Relaxed structures: Si4GeC3

The amount of Al in Si4GeC3 was varied, by putting it in place of one Si atom in cells of 32, 16 and 8 atoms. In each cell the atoms and the lattice relaxed.

Al substituting for Si in Si4GeC3 (P-43m), 6.25% Al, relaxed in PBE (VASP):
{"group": "R3m", "cell": {"a": 13.343, "c": 8.052}, "sites": [["Al", "3a", 0, 0, 0.5368], ["C", "9b", 0.0832, 0.1663, 0.9149], ["C", "9b", 0.1769, 0.0885, 0.5819], ["C", "18c", 0.084, 0.4159, 0.916], ["Ge", "3a", 0, 0, 0.2461], ["Ge", "9b", 0.0019, 0.501, 0.2476], ["Si", "9b", 0.0916, 0.1831, 0.1615], ["Si", "9b", 0.1528, 0.0764, 0.8254], ["Si", "9b", 0.1671, 0.3342, 0.8565], ["Si", "18c", 0.0901, 0.4069, 0.1596]]}

Al substituting for Si in Si4GeC3 (P-43m), 12.5% Al, relaxed in PBE (VASP):
{"group": "R3m", "cell": {"a": 6.716, "c": 15.976}, "sites": [["Al", "3a", 0, 0, 0.4801], ["C", "9b", 0.0001, 0.5001, 0.6258], ["C", "9b", 0.1741, 0.3483, 0.4596], ["Ge", "3a", 0, 0, 0.1281], ["Ge", "3a", 0, 0, 0.6279], ["Si", "3a", 0, 0, 0.9895], ["Si", "9b", 0.0331, 0.5166, 0.5028], ["Si", "9b", 0.0337, 0.5169, 0.0033]]}

Al substituting for Si in Si4GeC3 (P-43m), 25% Al, relaxed in PBE (VASP):
{"group": "R3m", "cell": {"a": 6.794, "c": 7.877}, "sites": [["Al", "3a", 0, 0, 0.9624], ["C", "9b", 0.0142, 0.5071, 0.2541], ["Ge", "3a", 0, 0, 0.262], ["Si", "9b", 0.1848, 0.3695, 0.3378]]}
